Relaxed structures from a DFT study of interstitial P in HfO2 (P42/nmc)

They can include metastable forms and reference structures, such as a clean host or a free molecule. Learned potentials proposed many of the starting structures, and made any amorphous part.

A periodic cell (Hf20O40P, charge +3), relaxed in DD-RSH-CAM:
61
Lattice="3.5764 7.1528 -5.2019 3.5764 7.1528 5.2019 7.1528 -3.5764 -5.2019" pbc="T T T"
O 9.888 2.77 -8.068
O 7.985 4.518 -7.633
Hf 9.847 4.422 -6.594
Hf 6.317 4.311 -6.427
O 6.145 6.207 -5.698
O 9.822 2.602 -5.458
O 9.674 6.207 -5.53
O 13.389 9.691 -5.417
O 6.295 2.567 -5.349
O 4.497 4.317 -5.095
O 8.059 4.276 -5.061
O 7.954 0.711 -4.993
O 11.332 8.096 -4.87
O 7.783 7.933 -4.563
Hf 4.353 6.083 -4.112
Hf 8.108 2.459 -3.97
Hf 8.289 5.922 -4.008
Hf 8.195 10.096 -3.957
Hf 8.215 -1.049 -3.845
Hf 4.634 2.646 -3.777
Hf 11.662 6.381 -3.801
Hf 11.635 9.774 -3.819
P 6.586 7.933 -3.496
O 6.331 6.391 -3.225
O 6.392 10.347 -3.057
O 6.307 -0.941 -2.915
O 2.764 2.726 -2.882
O 9.793 6.58 -2.906
O 6.405 2.713 -2.798
O 9.861 2.684 -2.806
O 9.817 9.717 -2.753
O 4.588 4.54 -2.482
O 8.278 11.755 -2.489
O 8.089 0.908 -2.359
O 8.097 4.592 -2.407
O 11.737 8.072 -2.322
O 7.527 8.237 -2.257
O 4.563 1.022 -2.206
O 4.611 8.202 -2.15
Hf 2.664 0.878 -1.469
Hf 6.399 11.606 -1.444
Hf 6.392 0.835 -1.335
Hf 2.821 4.403 -1.333
Hf 6.338 4.357 -1.298
Hf 9.945 7.972 -1.259
Hf 9.817 4.378 -1.213
Hf 6.117 8.103 -0.724
O 6.309 6.166 -0.351
O 9.536 6.219 -0.358
O 2.758 2.648 -0.325
O 6.036 2.625 -0.269
O 6.008 10.017 -0.212
O 4.513 4.563 0.121
O 7.98 4.307 0.208
O 0.642 0.83 0.28
O 7.954 8.103 0.338
O 4.356 8.081 0.381
Hf 8.092 6.162 1.232
Hf 4.436 6.254 1.304
O 6.263 6.683 2.081
O 4.37 8.27 2.919

A periodic cell (Hf20O40P, charge +2, net moment 1 μB), relaxed in DD-RSH-CAM:
61
Lattice="3.5764 7.1528 -5.2019 3.5764 7.1528 5.2019 7.1528 -3.5764 -5.2019" pbc="T T T"
O 9.597 2.589 -7.84
O 7.943 4.502 -7.588
Hf 6.25 4.325 -6.46
Hf 9.763 4.487 -6.503
O 6.255 6.519 -5.618
O 6.343 2.584 -5.402
O 9.912 6.19 -5.39
O 9.792 2.769 -5.325
O 13.562 9.861 -5.315
O 4.516 4.364 -4.973
O 7.951 4.522 -4.988
O 11.57 8.138 -4.861
O 8.221 0.878 -4.807
O 8.396 8.004 -4.845
P 5.771 7.505 -4.438
Hf 11.59 6.28 -3.974
Hf 8.01 9.833 -4.005
Hf 4.638 2.594 -3.899
Hf 8.086 2.761 -3.864
Hf 11.491 9.914 -3.887
Hf 8.142 6.247 -3.818
Hf 7.922 -0.741 -3.692
Hf 4.143 5.844 -3.627
O 6.201 5.816 -3.055
O 6.253 9.893 -2.916
O 9.826 2.623 -2.753
O 6.326 2.736 -2.801
O 9.822 6.248 -2.775
O 9.79 9.765 -2.757
O 6.183 -0.947 -2.747
O 4.601 0.947 -2.428
O 4.396 7.929 -2.421
O 8.021 0.838 -2.256
O 4.339 4.342 -2.277
O 8.135 4.437 -2.346
O 7.949 7.891 -2.335
O 8.113 11.682 -2.329
O 11.616 7.782 -2.199
Hf 2.689 1.071 -1.793
Hf 6.267 4.488 -1.351
Hf 9.749 7.964 -1.359
Hf 9.838 4.479 -1.263
Hf 6.181 8.113 -1.265
Hf 6.316 11.668 -1.327
Hf 6.26 0.921 -1.16
Hf 2.584 4.509 -1.106
O 3.062 2.616 -0.466
O 6.348 6.257 -0.389
O 6.086 9.895 -0.383
O 6.266 2.766 -0.197
O 9.835 6.277 -0.149
O 1.072 1.206 0.034
O 8.099 4.46 0.223
O 4.524 8.011 0.183
O 8.011 8.077 0.192
O 4.458 4.54 0.286
Hf 8.04 6.261 1.229
Hf 4.418 6.29 1.307
O 6.297 9.708 2.067
O 6.266 6.456 2.191
O 4.368 8.069 2.723

A periodic cell (Hf20O40P, charge +1), relaxed in DD-RSH-CAM:
61
Lattice="3.5764 7.1528 -5.2019 3.5764 7.1528 5.2019 7.1528 -3.5764 -5.2019" pbc="T T T"
O 9.587 2.604 -7.833
O 7.941 4.535 -7.579
Hf 9.773 4.501 -6.494
Hf 6.27 4.339 -6.435
O 6.328 6.468 -5.666
O 6.37 2.583 -5.391
O 9.937 6.208 -5.424
O 9.802 2.767 -5.334
O 13.538 9.864 -5.33
O 4.483 4.298 -4.991
O 7.985 4.522 -4.972
O 8.43 8.017 -4.859
O 8.251 0.871 -4.789
O 11.573 8.14 -4.824
P 5.627 7.366 -4.425
Hf 11.565 6.271 -3.963
Hf 8.016 9.805 -4.011
Hf 4.632 2.565 -3.855
Hf 8.094 2.763 -3.856
Hf 11.489 9.933 -3.894
Hf 8.044 6.304 -3.848
Hf 7.946 -0.769 -3.694
Hf 4.101 5.756 -3.667
O 6.191 5.727 -3.046
O 6.287 9.955 -2.902
O 6.178 -0.913 -2.775
O 9.836 2.597 -2.77
O 6.337 2.693 -2.79
O 9.768 6.267 -2.8
O 9.807 9.765 -2.751
O 4.583 0.951 -2.394
O 4.396 8.05 -2.401
O 4.346 4.286 -2.25
O 8.135 4.385 -2.323
O 7.941 7.942 -2.339
O 8.151 11.724 -2.308
O 8.035 0.824 -2.243
O 11.622 7.742 -2.168
Hf 2.658 1.069 -1.731
Hf 9.742 7.967 -1.367
Hf 6.331 11.656 -1.351
Hf 6.261 4.489 -1.34
Hf 9.838 4.498 -1.264
Hf 6.164 8.135 -1.286
Hf 6.273 0.928 -1.181
Hf 2.591 4.504 -1.094
O 3.121 2.643 -0.462
O 6.352 6.28 -0.42
O 6.049 9.894 -0.383
O 6.29 2.763 -0.196
O 9.824 6.283 -0.161
O 1.119 1.279 -0.054
O 8.088 4.485 0.239
O 4.507 8.008 0.176
O 8.024 8.086 0.193
O 4.5 4.545 0.303
Hf 8.039 6.282 1.239
Hf 4.42 6.294 1.308
O 6.281 9.677 2.07
O 6.262 6.511 2.157
O 4.343 8.075 2.71

A periodic cell (Hf20O40P, net moment 1 μB), relaxed in DD-RSH-CAM:
61
Lattice="3.5764 7.1528 -5.2019 3.5764 7.1528 5.2019 7.1528 -3.5764 -5.2019" pbc="T T T"
O 9.633 2.54 -7.875
O 8.056 4.481 -7.629
Hf 6.377 4.332 -6.455
Hf 9.818 4.409 -6.46
O 6.703 6.18 -5.766
O 9.935 6.158 -5.49
O 6.36 2.536 -5.436
O 9.927 2.667 -5.373
O 13.465 9.83 -5.3
O 4.5 4.302 -4.982
O 8.123 4.354 -4.977
O 8.268 7.959 -5.007
O 7.553 -2.079 -4.9
O 8.257 0.848 -4.769
O 11.43 8.089 -4.755
P 5.26 7.74 -4.547
Hf 8.044 9.727 -4.085
Hf 7.972 6.182 -3.971
Hf 11.611 6.246 -3.885
Hf 11.525 9.906 -3.927
Hf 4.583 2.577 -3.825
Hf 8.106 2.684 -3.825
Hf 4.172 5.775 -3.693
Hf 8.166 -0.692 -3.53
O 6.169 5.839 -3.075
O 2.722 2.538 -2.98
O 6.275 -0.815 -2.85
O 9.767 6.186 -2.935
O 6.333 2.742 -2.847
O 9.869 2.671 -2.771
O 9.772 9.801 -2.828
O 6.481 10.099 -2.77
O 7.866 7.948 -2.484
O 4.671 0.958 -2.445
O 8.074 4.408 -2.373
O 4.46 8.055 -2.272
O 8.114 0.947 -2.18
O 4.372 4.312 -2.238
O 11.554 7.777 -2.159
O 8.252 11.95 -2.222
Hf 2.854 0.862 -1.596
Hf 9.653 8.017 -1.47
Hf 6.275 4.471 -1.345
Hf 9.799 4.533 -1.327
Hf 6.456 11.708 -1.314
Hf 6.316 0.836 -1.181
Hf 2.564 4.438 -1.15
Hf 6.21 8.144 -1.169
O 9.378 6.359 -0.461
O 2.962 2.64 -0.388
O 6.286 6.267 -0.438
O 6.248 2.699 -0.256
O 6.012 9.963 -0.311
O 8.004 4.446 0.21
O 7.901 8.163 0.168
O 4.536 8.018 0.308
O 4.561 4.474 0.358
Hf 8.122 6.278 1.188
Hf 4.493 6.241 1.331
O 6.354 6.551 2.083
O 4.466 8.049 2.961

A periodic cell (Hf20O40P, charge -1), relaxed in DD-RSH-CAM:
61
Lattice="3.5764 7.1528 -5.2019 3.5764 7.1528 5.2019 7.1528 -3.5764 -5.2019" pbc="T T T"
O 9.926 2.651 -8.161
O 8.089 4.138 -7.38
Hf 6.234 4.367 -6.678
Hf 9.825 4.419 -6.38
O 13.064 9.801 -5.56
O 9.859 2.497 -5.452
O 6.155 6.05 -5.481
O 6.251 2.817 -5.401
O 9.861 6.25 -5.39
O 8.004 7.94 -5.081
O 4.234 4.47 -4.951
O 11.536 8.017 -4.887
O 8.234 4.47 -4.841
O 7.497 -2.779 -4.708
O 7.625 0.921 -4.691
Hf 11.693 6.239 -4.01
Hf 8.12 9.835 -3.958
Hf 8.016 2.692 -3.907
Hf 4.626 2.762 -3.887
Hf 4.588 6.232 -3.922
Hf 11.635 9.857 -3.888
Hf 8.248 6.233 -3.79
Hf 7.887 -0.977 -3.606
O 2.766 2.947 -3.118
O 6.357 6.563 -3.043
O 6.302 9.74 -2.989
O 9.797 9.931 -2.865
O 9.705 2.55 -2.847
O 10.04 6.181 -2.773
O 6.01 -1.016 -2.738
O 6.336 2.737 -2.749
O 4.521 0.971 -2.541
O 8.251 8.045 -2.457
O 4.69 4.642 -2.397
O 11.569 8.32 -2.36
O 8.062 4.636 -2.283
O 7.953 11.596 -2.332
O 7.973 0.674 -2.234
O 4.461 8.097 -2.197
Hf 2.732 4.601 -1.679
Hf 6.418 8.088 -1.495
Hf 2.906 0.451 -1.437
Hf 6.233 0.849 -1.252
Hf 6.189 11.614 -1.256
Hf 9.868 4.449 -1.229
Hf 9.942 8.067 -1.21
Hf 6.34 4.442 -1.134
P 1.907 2.452 -0.551
O 3.412 3.175 -0.425
O 6.464 6.393 -0.42
O 5.994 9.766 -0.425
O 9.62 6.285 -0.285
O 6.278 2.593 -0.22
O 8.049 8.255 0.118
O 7.949 4.507 0.354
O 4.294 7.957 0.424
O 5.022 4.576 0.471
Hf 8.043 6.418 1.074
Hf 4.355 6.205 1.403
O 6.371 6.115 2.274
O 4.507 7.604 3.022

A periodic cell (Hf20O40P, charge -2, net moment 1 μB), relaxed in DD-RSH-CAM:
61
Lattice="3.5764 7.1528 -5.2019 3.5764 7.1528 5.2019 7.1528 -3.5764 -5.2019" pbc="T T T"
O 9.917 2.598 -8.161
O 8.168 4.108 -7.476
Hf 6.391 4.486 -6.672
Hf 9.84 4.419 -6.42
O 13.052 9.824 -5.6
O 9.795 2.503 -5.467
O 5.845 6.093 -5.514
O 6.213 2.886 -5.387
O 9.919 6.209 -5.388
O 8.032 7.951 -5.056
O 8.125 4.51 -4.936
O 4.07 4.462 -4.828
O 11.593 7.975 -4.815
O 7.42 -2.703 -4.696
O 7.567 0.948 -4.637
Hf 11.711 6.158 -4.004
Hf 7.995 2.746 -3.906
Hf 4.609 2.78 -3.869
Hf 4.561 6.285 -3.913
Hf 8.155 9.846 -3.921
Hf 11.65 9.827 -3.905
Hf 8.268 6.249 -3.818
Hf 7.933 -0.928 -3.558
O 2.753 2.867 -3.05
O 6.382 6.576 -3.09
O 9.684 2.482 -2.881
O 6.346 9.806 -2.916
O 6.044 -1.024 -2.762
O 10.029 6.132 -2.82
O 9.827 9.948 -2.827
O 6.327 2.755 -2.732
O 4.559 0.972 -2.575
O 8.265 8.057 -2.464
O 4.697 4.659 -2.358
O 8.071 4.584 -2.349
O 11.561 8.299 -2.301
O 8.013 11.642 -2.262
O 7.966 0.655 -2.165
O 4.483 8.068 -2.234
Hf 2.727 4.566 -1.661
Hf 2.935 0.41 -1.473
Hf 6.437 8.07 -1.496
Hf 6.186 0.795 -1.257
Hf 9.88 4.497 -1.235
Hf 9.916 8.178 -1.183
Hf 6.223 11.599 -1.223
Hf 6.361 4.398 -1.14
P 1.958 2.389 -0.461
O 6.534 6.362 -0.485
O 3.448 3.163 -0.399
O 9.567 6.344 -0.365
O 5.979 9.722 -0.41
O 6.303 2.557 -0.202
O 8.028 8.279 0.117
O 7.964 4.498 0.328
O 4.314 7.887 0.367
O 5.047 4.575 0.475
Hf 8.065 6.415 1.052
Hf 4.339 6.174 1.426
O 6.35 6.135 2.187
O 4.495 7.656 2.958

A periodic cell (Hf20O40P, charge +4, net moment 1 μB), relaxed in DD-RSH-CAM:
61
Lattice="3.5764 7.1528 -5.2019 3.5764 7.1528 5.2019 7.1528 -3.5764 -5.2019" pbc="T T T"
O 9.868 2.844 -8.02
O 7.895 4.509 -7.725
Hf 6.244 4.329 -6.473
Hf 9.767 4.48 -6.545
O 6.41 6.241 -5.849
O 9.622 6.323 -5.528
O 6.287 2.619 -5.376
O 9.82 2.612 -5.388
O 13.505 9.665 -5.441
O 8.102 4.332 -5.169
O 7.952 0.801 -5.077
O 4.619 4.407 -5.03
O 11.556 8.051 -5.038
O 7.613 8.117 -4.302
Hf 8.144 6.049 -4.076
Hf 4.339 6.134 -4.055
Hf 8.096 -0.925 -4.005
Hf 8.025 2.568 -4.018
Hf 4.548 2.705 -3.791
Hf 11.563 6.395 -3.801
Hf 11.557 9.737 -3.812
O 6.268 6.447 -3.259
P 6.431 8.073 -3.087
O 6.389 10.007 -2.975
O 6.361 -1.169 -2.886
O 9.722 6.621 -2.925
O 2.662 2.69 -2.84
O 6.368 2.665 -2.791
O 9.739 9.723 -2.765
O 9.693 2.638 -2.747
O 8.071 0.754 -2.479
O 4.528 4.504 -2.464
O 8.07 4.566 -2.549
O 8.135 11.791 -2.478
O 11.676 8.096 -2.389
O 4.518 1.033 -2.109
O 5.044 8.086 -2.12
O 7.53 8.121 -1.955
Hf 2.61 0.946 -1.437
Hf 6.376 0.886 -1.385
Hf 6.323 4.336 -1.353
Hf 2.74 4.471 -1.351
Hf 6.26 11.524 -1.36
Hf 9.763 4.314 -1.254
Hf 9.765 7.986 -1.252
O 6.793 6.058 -0.552
O 2.765 2.749 -0.305
O 9.743 6.158 -0.293
Hf 6.232 7.934 -0.327
O 6.119 2.594 -0.206
O 6.295 9.929 -0.09
O 8.109 4.19 0.139
O 4.633 4.686 0.107
O 0.832 0.818 0.196
O 4.234 8.123 0.269
O 8.213 8.033 0.453
Hf 4.58 3.001 1.185
Hf 8.126 6.024 1.168
Hf 4.224 6.317 1.381
O 6.212 6.88 1.711
O 4.301 8.132 2.817

A periodic cell (Hf20O40P, charge +3), relaxed in DD-RSH-CAM:
61
Lattice="3.5764 7.1528 -5.2019 3.5764 7.1528 5.2019 7.1528 -3.5764 -5.2019" pbc="T T T"
O 9.912 2.622 -7.976
Hf 11.564 6.305 -7.703
O 8.128 4.487 -7.552
Hf 9.793 4.142 -6.37
Hf 6.367 4.374 -6.443
O 10.187 6.137 -5.915
O 9.754 2.448 -5.329
O 6.31 2.649 -5.34
O 6.314 6.122 -5.337
O 13.379 9.665 -5.348
O 4.455 4.346 -5.064
P 7.966 -0.839 -4.943
O 7.874 0.779 -4.898
O 8.2 4.422 -4.929
O 8.08 8.011 -4.912
O 11.29 8.03 -4.782
Hf 11.572 6.147 -4.078
Hf 4.491 6.17 -3.922
Hf 11.666 9.737 -3.886
Hf 4.561 2.611 -3.825
Hf 8.094 2.566 -3.813
Hf 7.99 6.205 -3.845
Hf 8.141 9.808 -3.829
O 9.8 6.422 -3.083
O 6.313 10.226 -3.107
O 6.077 -0.336 -3.005
O 9.932 2.6 -2.769
O 6.303 2.641 -2.749
O 6.3 6.246 -2.723
O 9.866 9.84 -2.746
O 4.599 4.447 -2.478
O 8.103 4.406 -2.384
O 8.247 11.647 -2.427
O 4.475 7.878 -2.328
O 7.966 8.17 -2.302
O 4.262 1.348 -2.151
O 11.642 8.262 -2.24
O 8.086 1.138 -2.063
Hf 2.793 4.418 -1.521
Hf 6.316 4.377 -1.355
Hf 9.852 8.148 -1.411
Hf 6.513 11.614 -1.351
Hf 2.551 0.661 -1.325
Hf 9.88 4.213 -1.313
Hf 6.114 1.037 -1.182
Hf 6.303 7.767 -1.161
O 5.808 9.757 -0.716
O 2.117 2.635 -0.634
O 10.218 6.189 -0.606
O 6.301 2.799 -0.104
O 6.268 6.019 -0.109
O 0.872 0.664 0.059
O 4.326 4.299 0.108
O 8.323 4.483 0.236
O 4.461 7.807 0.21
O 7.902 7.983 0.281
Hf 4.488 6.063 1.253
Hf 8.009 6.135 1.343
O 6.218 10.191 1.942
O 6.313 6.3 2.436
O 4.465 8.08 2.724

A periodic cell (Hf20O40P, charge +1), relaxed in DD-RSH-CAM:
61
Lattice="3.5764 7.1528 -5.2019 3.5764 7.1528 5.2019 7.1528 -3.5764 -5.2019" pbc="T T T"
O 9.95 2.595 -7.969
Hf 11.611 6.264 -7.886
O 8.069 4.236 -7.294
Hf 6.143 4.331 -6.612
Hf 9.804 4.176 -6.284
O 10.227 6.257 -5.861
O 6.518 5.935 -5.352
O 9.779 2.375 -5.301
O 6.331 2.734 -5.304
O 13.141 10.159 -5.327
P 8.085 -0.862 -5.174
O 8.066 7.917 -5.081
O 4.347 4.523 -5.034
O 7.841 0.753 -4.848
O 11.83 8.111 -4.799
O 8.512 4.43 -4.689
Hf 11.709 6.159 -4.11
Hf 4.637 2.763 -3.863
Hf 8.136 9.737 -3.885
Hf 8.139 2.662 -3.768
Hf 4.564 6.246 -3.812
Hf 8.06 6.201 -3.807
Hf 11.662 9.848 -3.754
O 2.759 3.086 -3.23
O 6.335 9.335 -3.191
O 6.066 -0.6 -3.036
O 9.976 6.255 -3.003
O 6.321 6.36 -2.825
O 6.317 2.61 -2.735
O 9.969 2.779 -2.686
O 9.797 9.783 -2.735
O 4.293 1.081 -2.451
O 4.701 4.484 -2.428
O 8.201 7.949 -2.434
O 7.901 11.466 -2.429
O 8.068 4.446 -2.254
O 4.403 7.879 -2.278
O 8.115 1.085 -2.21
O 11.675 8.23 -2.208
Hf 2.869 4.428 -1.556
Hf 6.03 0.941 -1.366
Hf 10.077 4.648 -1.434
Hf 6.437 7.969 -1.421
Hf 2.694 0.523 -1.268
Hf 9.927 8.008 -1.292
Hf 6.381 4.375 -1.104
Hf 6.224 11.964 -1.044
O 5.774 9.837 -0.826
O 2.466 2.628 -0.539
O 9.076 6.238 -0.513
O 6.259 2.546 -0.154
O 6.145 6.275 -0.241
O 1.028 0.453 -0.084
O 4.477 4.31 0.154
O 7.784 8.286 0.167
O 4.295 7.863 0.293
O 7.561 4.484 0.612
Hf 7.927 6.403 1.15
Hf 4.467 6.094 1.26
O 6.213 6.117 2.467
O 4.728 8.198 2.692

A periodic cell (Hf20O40P, charge -1), relaxed in DD-RSH-CAM:
61
Lattice="3.5764 7.1528 -5.2019 3.5764 7.1528 5.2019 7.1528 -3.5764 -5.2019" pbc="T T T"
Hf 11.617 6.33 -7.937
O 9.665 2.499 -7.848
O 8.339 4.597 -7.671
Hf 6.504 4.507 -6.682
Hf 9.908 4.078 -6.264
O 10.298 6.191 -6.075
O 6.547 6.045 -5.451
O 6.05 2.923 -5.326
O 13.532 10.04 -5.324
O 7.912 1.205 -5.197
P 7.79 -1.676 -5.034
O 8.278 4.295 -5.012
O 8.376 7.776 -4.939
O 11.867 8.143 -4.873
O 4.015 4.415 -4.713
O 5.26 7.788 -4.671
Hf 11.571 6.295 -4.134
Hf 8.074 9.674 -4.023
Hf 11.626 9.899 -3.972
Hf 7.882 6.108 -3.854
Hf 7.952 2.627 -3.772
Hf 4.442 2.706 -3.743
Hf 4.292 6.138 -3.704
O 6.216 -0.156 -3.256
O 9.802 5.816 -3.289
O 6.389 10.327 -3.118
O 9.759 2.68 -2.8
O 6.175 2.682 -2.733
O 6.173 6.177 -2.738
O 9.918 9.896 -2.75
O 7.963 8.114 -2.469
O 4.336 1.015 -2.364
O 7.871 4.415 -2.43
O 11.328 7.765 -2.421
O 4.419 7.878 -2.276
O 8.03 1.14 -2.168
O 4.373 4.448 -2.205
O 8.174 11.936 -2.03
Hf 9.749 4.546 -1.503
Hf 6.056 0.939 -1.373
Hf 2.634 0.762 -1.315
Hf 2.362 4.198 -1.311
Hf 6.167 4.415 -1.162
Hf 6.328 7.865 -1.248
Hf 9.762 8.3 -1.225
Hf 6.348 11.816 -1.204
O 9.178 6.447 -0.755
O 5.798 9.794 -0.779
O 3.335 2.603 -0.499
O 6.354 2.574 -0.192
O 3.002 5.879 -0.152
O 6.304 6.231 -0.187
O 7.992 4.442 0.164
O 7.793 8.25 0.227
O 4.44 7.913 0.319
O 4.977 4.377 0.597
Hf 8.109 6.273 1.134
Hf 4.492 6.154 1.44
O 6.091 9.805 2.218
O 6.424 6.226 2.343
O 4.479 7.703 2.934

A periodic cell (Hf20O40P, charge -3), relaxed in DD-RSH-CAM:
61
Lattice="3.5764 7.1528 -5.2019 3.5764 7.1528 5.2019 7.1528 -3.5764 -5.2019" pbc="T T T"
O 9.94 4.066 -8.769
O 9.441 1.802 -8.205
O 7.914 4.474 -7.678
Hf 9.753 4.59 -6.638
Hf 6.37 4.248 -6.377
O 6.932 6.172 -6.007
O 10.252 2.783 -5.929
O 13.334 9.762 -5.52
O 6.236 2.485 -5.318
O 9.785 6.158 -5.311
O 6.38 -0.77 -5.155
O 4.659 4.601 -5.138
O 8.157 4.249 -4.991
O 8.433 8.125 -4.916
O 8.492 0.962 -4.751
O 11.337 8.015 -4.696
P 5.301 7.899 -4.543
Hf 7.88 6.357 -4.144
Hf 8.126 9.894 -4.025
Hf 11.656 10.03 -4.006
Hf 4.458 2.623 -3.863
Hf 8.088 2.676 -3.703
Hf 4.119 5.922 -3.743
Hf 11.337 6.271 -3.672
Hf 7.977 -0.695 -3.638
O 6.313 5.559 -3.22
O 10.049 2.443 -3.126
O 6.407 10.146 -2.946
O 6.29 2.662 -2.782
O 9.48 6.199 -2.688
O 9.957 9.61 -2.735
O 6.186 -0.628 -2.599
O 7.837 8.046 -2.468
O 8.413 11.625 -2.492
O 4.546 1.054 -2.448
O 4.408 4.275 -2.43
O 8.163 0.964 -2.151
O 8.266 4.041 -2.153
O 4.465 8.736 -1.98
O 11.443 7.429 -1.896
Hf 2.686 0.894 -1.605
Hf 6.614 11.711 -1.545
Hf 6.308 4.479 -1.443
Hf 9.587 7.972 -1.389
Hf 2.61 4.359 -1.267
Hf 6.217 8.313 -1.235
Hf 6.364 0.924 -1.098
Hf 9.862 4.571 -0.978
O 5.942 6.377 -0.775
O 3.206 2.628 -0.512
O 6.611 10.052 -0.332
O 6.426 2.801 -0.2
O 4.631 4.483 0.135
O 7.898 4.775 0.136
O 7.951 7.953 0.152
O 4.698 8.239 0.406
Hf 4.557 6.317 0.962
Hf 8.155 6.343 1.412
O 6.264 6.607 1.963
O 6.166 9.709 2.189
O 4.283 8.116 2.979
